Orthorhombic Zr3GeO8 from first principles

Zr3GeO8 was built from Zr3TiO8 (Pmmm; itself made from ZrO2 by substitution) by replacing Ti by Hf, then replacing Hf by Nb, then replacing Nb by Ge.

How was it computed?
We optimised the atoms and lattice with plane-wave r2SCAN in VASP, keeping the symmetry. We then ran all-electron PBE (FLEUR) on the result. For comparison we relaxed it with PBEsol (VASP) and the machine-learned potential SevenNet-l3i5.

Computing times, on virtual CPUs of a shared server
Method | k-points | One run
r2SCAN (VASP) | 9×7×5 | not given
r2SCAN (GPAW) | 9×7×5 | 5.1 min on 8 CPUs
PBEsol (VASP) | 9×7×5 | not given
PBE (FLEUR) | 9×7×5 | not given
rSCAN (VASP) | 9×7×5 | not given
SevenNet-l3i5 | n/a | under 1 s on 1 CPU
One run is the wall time to compute the 12-atom cell from scratch, at fixed geometry with those k-points, plus any analysis of its bands, orbitals and charges, which differs between methods.

A machine-learned potential finds that this structure, once disturbed, distorts and gains at least 235 meV per atom.

Where are the atoms?
The crystal is orthorhombic (Pmmm). Its primitive cell in POSCAR format:
Zr3GeO8
1.0
3.5721 0 0
0 5.0227 0
0 0 7.0516
O Ge Zr
8 1 3
Direct
0.5 0.7433 0.737
0.5 0.2567 0.737
0 0.2645 0.5
0 0.7355 0.5
0.5 0.7433 0.263
0.5 0.2567 0.263
0 0.2482 0
0 0.7518 0
0.5 0.5 0.5
0 0 0.7423
0 0 0.2577
0.5 0.5 0

Zr has 8 O at 2.16 to 2.22 Å; Ge has 8 O at 2.07 to 2.14 Å.

What does the calculation predict?
Property | Method and value
Band gap (eV) | r2SCAN gives 1.58, PBEsol gives 1.12, PBE gives 1.19
Formation energy (eV/atom) | r2SCAN gives −3.033, PBEsol gives −2.878, SevenNet-l3i5 gives −2.686
Volume per atom (Å³) | r2SCAN gives 10.54, PBEsol gives 10.45, SevenNet-l3i5 gives 10.91
Harmonic-mean electron mass (m_e) | r2SCAN gives 1.000
Harmonic-mean hole mass (m_e) | r2SCAN gives 1.05

In r2SCAN the gap is direct; the valence edge is mainly O p; the conduction edge is mainly Zr d, Ge s and O p.

What is known of its stability?
At 0 K, SevenNet-l3i5 finds it unstable, with imaginary vibration at the zone centre (down to 282i cm⁻¹).